Relaxed structures: HfTi4Se10

Biaxial strain was applied to HfTi4Se10 in the (0001) plane. Positive strain is tensile. The atoms and the rest of the lattice relaxed, so that the only stress is the imposed one.

HfTi4Se10 (P-3m1), -1.6% biaxial strain in the (0001) plane, relaxed in PBE+D3(BJ) (GPAW):
{"group": "P-3m1", "cell": {"a": 3.478, "c": 29.593}, "sites": [["Hf", "1b", 0, 0, 0.5], ["Se", "2d", "1/3", "2/3", 0.1513], ["Se", "2d", "1/3", "2/3", 0.3489], ["Se", "2d", "1/3", "2/3", 0.5573], ["Se", "2d", "1/3", "2/3", 0.7562], ["Se", "2d", "1/3", "2/3", 0.9538], ["Ti", "2c", 0, 0, 0.0988], ["Ti", "2c", 0, 0, 0.2964]]}

HfTi4Se10 (P-3m1), -0.8% biaxial strain in the (0001) plane, relaxed in PBE+D3(BJ) (GPAW):
{"group": "P-3m1", "cell": {"a": 3.506, "c": 29.479}, "sites": [["Hf", "1b", 0, 0, 0.5], ["Se", "2d", "1/3", "2/3", 0.1511], ["Se", "2d", "1/3", "2/3", 0.3487], ["Se", "2d", "1/3", "2/3", 0.5571], ["Se", "2d", "1/3", "2/3", 0.7561], ["Se", "2d", "1/3", "2/3", 0.9537], ["Ti", "2c", 0, 0, 0.0987], ["Ti", "2c", 0, 0, 0.2963]]}

HfTi4Se10 (P-3m1), +0.8% biaxial strain in the (0001) plane, relaxed in PBE+D3(BJ) (GPAW):
{"group": "P-3m1", "cell": {"a": 3.563, "c": 29.261}, "sites": [["Hf", "1b", 0, 0, 0.5], ["Se", "2d", "1/3", "2/3", 0.1506], ["Se", "2d", "1/3", "2/3", 0.3481], ["Se", "2d", "1/3", "2/3", 0.5566], ["Se", "2d", "1/3", "2/3", 0.7558], ["Se", "2d", "1/3", "2/3", 0.9533], ["Ti", "2c", 0, 0, 0.0987], ["Ti", "2c", 0, 0, 0.2962]]}

HfTi4Se10 (P-3m1), +1.6% biaxial strain in the (0001) plane, relaxed in PBE+D3(BJ) (GPAW):
{"group": "P-3m1", "cell": {"a": 3.591, "c": 29.14}, "sites": [["Hf", "1b", 0, 0, 0.5], ["Se", "2d", "1/3", "2/3", 0.1504], ["Se", "2d", "1/3", "2/3", 0.3478], ["Se", "2d", "1/3", "2/3", 0.5564], ["Se", "2d", "1/3", "2/3", 0.7558], ["Se", "2d", "1/3", "2/3", 0.9532], ["Ti", "2c", 0, 0, 0.0986], ["Ti", "2c", 0, 0, 0.2961]]}

HfTi4Se10 (P-3m1), +1.6% biaxial strain in the (0001) plane, other dimensions held, relaxed in PBE+D3(BJ) (GPAW):
{"group": "P-3m1", "cell": {"a": 3.591, "c": 29.372}, "sites": [["Hf", "1b", 0, 0, 0.5], ["Se", "2d", "1/3", "2/3", 0.1501], ["Se", "2d", "1/3", "2/3", 0.3475], ["Se", "2d", "1/3", "2/3", 0.556], ["Se", "2d", "1/3", "2/3", 0.7555], ["Se", "2d", "1/3", "2/3", 0.9529], ["Ti", "2c", 0, 0, 0.0986], ["Ti", "2c", 0, 0, 0.296]]}
